Relaxed structures: Nb2WCrN2

In Nb2WCrN2, every Nb atom was replaced by V, Hf or Ta. Each began in the structure of Nb2WCrN2, and the atoms and the lattice relaxed within its symmetry.

V2WCrN2 (P4mm), held on the lattice of Nb2WCrN2, relaxed in PBE (VASP) (doubtful):
{"group": "P4mm", "cell": {"a": 3.063, "c": 7.61}, "sites": [["Cr", "1b", 0.5, 0.5, 0.394], ["N", "1a", 0, 0, 0.8686], ["N", "1b", 0.5, 0.5, 0.1378], ["V", "1a", 0, 0, 0.1576], ["V", "1b", 0.5, 0.5, 0.8497], ["W", "1a", 0, 0, 0.5924]]}
